Na4Cr6TlO12 (P-1)

The starting structure is that of Na5Ni6O12 (P-1), with Ni replaced by Cr, and the Na on one of its sites replaced by Tl.

VASP relaxed the atoms and the lattice in PBE+U, with PBE PAW potentials (O, Na_pv, Cr_pv, Tl_d), a 520 eV cutoff, Gaussian smearing of 0.05 eV, U = 3.7 eV on Cr d and 4×4×4 k-points along the computed cell's own vectors. r2SCAN was run once at that geometry, with no U, from the same starting spins. Its potential for Cr has the 3p shell in the core. The spins are collinear and spin–orbit coupling is left out, so no moment has an orbital part. An atom's moment is the part within a sphere round it, so the atoms' moments needn't add up to the cell's. In a test, such moments on V to Ni lay typically 0.2 to 0.4 μB from measured ordered moments. In a test, a search of spin orders like the one below ended with antiparallel spins for three in four known antiferromagnets, and with parallel ones for seven in eight ferromagnets.

Computing times, on virtual CPUs of a shared Intel Xeon server
Method | k-points | Work | Runs | Total CPU time
PBE+U (VASP) | 4×4×4 | 1 cell of 23 atoms, relaxed | 5 | 4.2 h
r2SCAN (VASP) | 4×4×4 | 1 cell of 23 atoms, fixed geometry | 1 | 93 min
A total includes any relaxation, mostly from another method's geometry, and further runs for band edges, spin states, other properties or references, whose cells and meshes can differ.

In a metal, r2SCAN tends to overstate moments. The PBE+U formation energy is against the pure elements, each relaxed by the same method but with no U on Cr. It includes the fitted corrections of Wang et al. (2021) that the Materials Project uses: −0.687 eV for each O and −1.999 eV for each Cr. In a test on known compounds, such values lay typically 0.05 eV per atom from measured enthalpies, and over 0.18 in one case of ten. It doesn't show whether the crystal is stable against other compounds.

The crystal is triclinic (P-1). Its 23-atom cell in JSON:
{"lattice_angstrom": [[6.0831, 0.1493, -0.0925], [2.8935, 6.6473, -0.0259], [1.5785, 2.4323, 6.7213]], "species": ["O", "O", "O", "O", "O", "O", "O", "O", "O", "O", "O", "O", "Na", "Na", "Na", "Na", "Cr", "Cr", "Cr", "Cr", "Cr", "Cr", "Tl"], "fractional": [[0.2276, 0.89, 0.8099], [0.4087, 0.2114, 0.467], [0.1044, 0.7893, 0.5321], [0.7285, 0.8895, 0.8057], [0.5655, 0.5481, 0.1375], [0.2715, 0.1105, 0.1943], [0.8956, 0.2107, 0.4679], [0.5913, 0.7886, 0.533], [0.4345, 0.4519, 0.8625], [0.0666, 0.5486, 0.1353], [0.7724, 0.11, 0.1901], [0.9334, 0.4514, 0.8647], [0.3204, 0.1723, 0.8299], [0.8435, 0.1768, 0.8257], [0.1565, 0.8232, 0.1743], [0.6796, 0.8277, 0.1701], [0.5835, 0.6712, 0.8339], [0.0796, 0.6689, 0.8359], [0.2464, 0.0046, 0.5038], [0.4165, 0.3288, 0.1661], [0.7536, 0.9954, 0.4962], [0.9204, 0.3311, 0.1641], [0.5, 0.5, 0.5]]}

Spin moments in μB, in the same order of atoms:
PBE+U: −0.04 −0.12 −0.11 −0.04 −0.10 −0.04 −0.11 −0.12 −0.10 −0.04 −0.04 −0.04 0.00 0.00 0.00 0.00 2.96 2.97 2.94 2.96 2.94 2.97 −0.21
r2SCAN: 0.00 −0.09 −0.09 −0.01 −0.07 −0.01 −0.09 −0.09 −0.07 −0.01 0.00 −0.01 0.00 0.00 0.00 0.00 2.89 2.90 2.86 2.89 2.86 2.90 −0.19

Net spin moment of the 23-atom cell: PBE+U gives 17.09 μB, r2SCAN gives 16.99 μB
Formation energy: PBE+U gives −2.127 eV/atom
Volume: PBE+U gives 11.72 Å³ per atom

In PBE+U the state given has parallel spins, and no gap or one of under 0.1 eV. Its spins started with sizes of 4 μB on Cr. The crystal was first relaxed from a start with parallel spins, and two other patterns of signs were then tried at that geometry. The first state is the one given. The nearest other had antiparallel spins that cancel, and lay 14 meV per atom of Cr above it. An order that wasn't tried may lie lower. The relaxation kept the symmetry of the atoms and their starting spins. Any distortions of under 0.02 Å were then averaged out.